Relaxed structures: PbCO4

In PbCO4, every Pb atom was replaced by Ge or Sn. Each began in the structure of PbCO4, and the atoms and the lattice relaxed within its symmetry.

GeCO4 (P4/nbm), held on the lattice of PbCO4, relaxed in PBE (VASP):
{"group": "P4/nbm", "origin": 2, "cell": {"a": 5.702, "c": 4.284}, "sites": [["C", "2c", 0.25, 0.75, 0], ["Ge", "2b", 0.25, 0.25, 0.5], ["O", "8m", 0.1124, 0.6124, 0.8019]]}
